Relaxed structures: HfTiV2O8

One point defect at a time was put into HfTiV2O8: O vacancy (site 2 of 4); O vacancy (site 4 of 4); V vacancy (site 1 of 2). The perfect cell has 36 atoms. Its lattice was held, and the atoms relaxed.

HfTiV2O8 (Imm2), spin-polarized, relaxed in r2SCAN:
{"group": "Imm2", "cell": {"a": 6.458, "b": 6.597, "c": 6.027}, "sites": [["Hf", "2a", 0, 0, 0.2496], ["O", "4c", 0.2036, 0, 0.9938], ["O", "4c", 0.2066, 0, 0.5196], ["O", "4d", 0, 0.3009, 0.769], ["O", "4d", 0, 0.3106, 0.2472], ["Ti", "2b", 0, 0.5, 0.4688], ["V", "2a", 0, 0, 0.7486], ["V", "2b", 0, 0.5, 0.9739]]}

HfTiV2O8 (Imm2), spin-polarized, relaxed in PBEsol:
{"group": "Imm2", "cell": {"a": 6.468, "b": 6.564, "c": 5.966}, "sites": [["Hf", "2a", 0, 0, 0.2478], ["O", "4c", 0.2019, 0, 0.9888], ["O", "4c", 0.2048, 0, 0.5222], ["O", "4d", 0, 0.301, 0.765], ["O", "4d", 0, 0.3107, 0.248], ["Ti", "2b", 0, 0.5, 0.4779], ["V", "2a", 0, 0, 0.7458], ["V", "2b", 0, 0.5, 0.9806]]}

A neutral O vacancy (site 2 of 4) in HfTiV2O8 (Imm2), 36-atom cell, spin-polarized, relaxed in r2SCAN:
35
Lattice="0 6.4584 0 6.5971 0 0 3.2986 -3.2292 -9.0402" pbc="T T T"
O 6.597 1.159 -8.963
V 6.597 2.892 -9.033
O 4.729 -0.055 -7.585
O 8.466 -0.055 -7.585
Hf 3.299 3.231 -7.575
O 5.381 3.317 -7.605
O 7.813 3.317 -7.605
V 6.597 0.065 -7.314
O 6.597 1.328 -6.057
O 3.299 -1.867 -5.964
O 6.597 -1.249 -6.009
V 3.299 -0.042 -6.034
O 3.299 1.874 -5.994
Ti 6.597 3.315 -6
V 3.299 3.207 -4.646
O 5.301 3.226 -4.568
O 7.893 3.226 -4.568
O 2.039 0.029 -4.502
O 4.558 0.029 -4.502
Hf 6.597 0.043 -4.39
O 3.299 4.561 -3.208
O 3.299 1.939 -3.108
V 6.597 3.251 -3.056
Ti 3.299 0.079 -3.04
O 6.597 5.089 -2.884
O 6.597 1.351 -2.838
Hf 3.299 3.363 -1.74
V 6.597 -0.004 -1.474
O 1.296 3.204 -1.462
O 5.302 3.204 -1.462
O 2.042 -0.005 -1.438
O 4.555 -0.005 -1.438
Ti 6.597 3.197 -0.069
O 6.597 5.146 -0.054
O 6.597 1.317 -0.05

A neutral O vacancy (site 2 of 4) in HfTiV2O8 (Imm2), 36-atom cell, spin-polarized, relaxed in PBEsol:
35
Lattice="0 6.4683 0 6.5643 0 0 3.2821 -3.2341 -8.9488" pbc="T T T"
O 6.564 1.127 -8.859
O 4.634 -0.02 -7.458
O 8.495 -0.02 -7.458
Hf 3.282 3.225 -7.502
O 5.354 3.271 -7.534
O 7.775 3.271 -7.534
V 6.564 0.18 -7.243
O 6.564 -1.251 -6.044
V 3.282 -0.012 -6.043
O 6.564 1.359 -5.952
O 3.282 -1.899 -5.893
O 3.282 1.889 -5.894
Ti 6.564 3.342 -5.932
V 3.282 3.232 -4.61
O 2.028 0.028 -4.48
O 4.536 0.028 -4.48
O 5.259 3.249 -4.466
O 7.869 3.249 -4.466
Hf 6.564 -0.052 -4.362
O 3.282 4.596 -3.181
Ti 3.282 0.081 -3.066
O 3.282 1.953 -3.097
V 6.564 3.208 -3.015
O 6.564 1.321 -2.829
O 6.564 5.109 -2.807
Hf 3.282 3.384 -1.727
V 6.564 0.003 -1.477
O 1.287 3.186 -1.456
O 5.277 3.186 -1.456
O 2.017 -0.019 -1.39
O 4.547 -0.019 -1.39
O 6.564 1.298 -0.079
O 6.564 5.147 -0.076
Ti 6.564 3.221 -0.032
V 3.282 6.158 -0.025

A neutral O vacancy (site 4 of 4) in HfTiV2O8 (Imm2), 36-atom cell, spin-polarized, relaxed in r2SCAN:
35
Lattice="0 6.4584 0 6.5971 0 0 3.2986 -3.2292 -9.0402" pbc="T T T"
O 6.597 -1.347 -8.925
O 6.597 1.355 -8.929
O 4.556 0.034 -7.6
V 6.597 -0.012 -7.599
O 8.638 0.034 -7.6
O 5.301 3.187 -7.544
O 7.893 3.187 -7.544
Hf 3.299 3.371 -7.306
O 6.597 1.285 -6.167
O 6.597 -1.321 -6.126
V 3.299 0.098 -6.103
Ti 6.597 3.225 -6.086
O 3.299 -1.835 -5.855
O 3.299 1.899 -5.899
Hf 6.597 0.012 -4.631
O 2.04 0.027 -4.493
O 4.557 0.027 -4.493
O 5.294 3.222 -4.523
O 7.9 3.222 -4.523
V 3.299 3.222 -4.44
Ti 3.299 -0.021 -3.118
V 6.597 3.306 -3.074
O 3.299 1.92 -3.013
O 3.299 4.541 -3.026
O 6.597 5.145 -2.977
O 6.597 1.372 -2.944
V 6.597 0.072 -1.709
Hf 3.299 3.229 -1.483
O 1.896 -0.049 -1.449
O 4.701 -0.049 -1.449
O 1.234 3.32 -1.41
O 5.363 3.32 -1.41
O 6.597 1.107 -0.064
V 3.299 6.404 -0.062
Ti 6.597 2.92 -0.042

A neutral O vacancy (site 4 of 4) in HfTiV2O8 (Imm2), 36-atom cell, spin-polarized, relaxed in PBEsol:
35
Lattice="0 6.4683 0 6.5643 0 0 3.2821 -3.2341 -8.9488" pbc="T T T"
O 6.564 -1.352 -8.835
O 6.564 1.337 -8.827
O 4.55 0.048 -7.507
V 6.564 -0.004 -7.537
O 8.578 0.048 -7.507
O 5.28 3.175 -7.482
O 7.849 3.175 -7.482
Hf 3.282 3.349 -7.227
O 6.564 -1.331 -6.124
O 6.564 1.292 -6.079
V 3.282 0.079 -6.028
Ti 6.564 3.2 -6.031
O 3.282 -1.847 -5.792
O 3.282 1.917 -5.797
Hf 6.564 -0.05 -4.598
O 2.029 0.017 -4.461
O 4.535 0.017 -4.461
V 3.282 3.236 -4.405
O 5.263 3.258 -4.434
O 7.866 3.258 -4.434
Ti 3.282 -0.007 -3.06
V 6.564 3.316 -3.052
O 3.282 1.926 -3.005
O 3.282 4.546 -3.017
O 6.564 1.369 -2.942
O 6.564 5.181 -2.888
V 6.564 0.115 -1.715
Hf 3.282 3.24 -1.477
O 1.915 -0.028 -1.435
O 4.65 -0.028 -1.435
O 1.221 3.308 -1.407
O 5.343 3.308 -1.407
V 3.282 -0.025 -0.08
O 6.564 1.092 -0.069
Ti 6.564 2.916 -0.026

A neutral V vacancy (site 1 of 2) in HfTiV2O8 (Imm2), 36-atom cell, spin-polarized, relaxed in r2SCAN:
35
Lattice="0 6.4584 0 6.5971 0 0 3.2986 -3.2292 -9.0402" pbc="T T T"
O 6.597 -1.222 -8.793
O 6.597 1.222 -8.793
V 6.597 0 -7.617
Hf 3.299 3.229 -7.554
O 4.54 0 -7.433
O 8.655 0 -7.433
O 5.247 3.229 -7.39
O 7.947 3.229 -7.39
Ti 6.597 3.229 -6.293
O 6.597 -1.282 -6.075
O 6.597 1.282 -6.075
V 3.299 0 -5.979
O 3.299 -1.941 -5.815
O 3.299 1.941 -5.815
O 2.077 0 -4.607
O 4.52 0 -4.607
Hf 6.597 0 -4.559
V 3.299 3.229 -4.489
O 5.296 3.229 -4.36
O 7.898 3.229 -4.36
V 6.597 3.229 -3.188
O 3.299 1.955 -3.096
O 3.299 4.504 -3.096
Ti 3.299 0 -2.931
O 6.597 1.393 -2.944
O 6.597 5.066 -2.944
O 1.791 0 -1.815
O 4.806 0 -1.815
V 6.597 0 -1.51
O 1.256 3.229 -1.47
O 5.342 3.229 -1.47
Hf 3.299 3.229 -1.444
O 6.597 1.259 -0.155
O 6.597 5.2 -0.155
Ti 6.597 3.229 -0.094

A neutral V vacancy (site 1 of 2) in HfTiV2O8 (Imm2), 36-atom cell, spin-polarized, relaxed in PBEsol:
35
Lattice="0 6.4683 0 6.5643 0 0 3.2821 -3.2341 -8.9488" pbc="T T T"
O 6.564 -1.228 -8.711
O 6.564 1.228 -8.711
V 6.564 0 -7.532
Hf 3.282 3.234 -7.495
O 4.522 0 -7.36
O 8.606 0 -7.36
O 5.228 3.234 -7.314
O 7.901 3.234 -7.314
Ti 6.564 3.234 -6.204
O 6.564 -1.283 -6.017
O 6.564 1.283 -6.017
V 3.282 0 -5.926
O 3.282 -1.949 -5.754
O 3.282 1.949 -5.754
O 2.064 0 -4.568
O 4.5 0 -4.568
Hf 6.564 0 -4.501
V 3.282 3.234 -4.453
O 5.256 3.234 -4.314
O 7.872 3.234 -4.314
O 3.282 1.958 -3.076
V 6.564 3.234 -3.132
O 3.282 4.51 -3.076
Ti 3.282 0 -2.892
O 6.564 1.391 -2.903
O 6.564 5.077 -2.903
O 1.796 0 -1.789
O 4.768 0 -1.789
V 6.564 0 -1.509
O 1.245 3.234 -1.473
O 5.319 3.234 -1.473
Hf 3.282 3.234 -1.428
O 6.564 1.275 -0.149
Ti 6.564 3.234 -0.082
O 6.564 5.194 -0.149
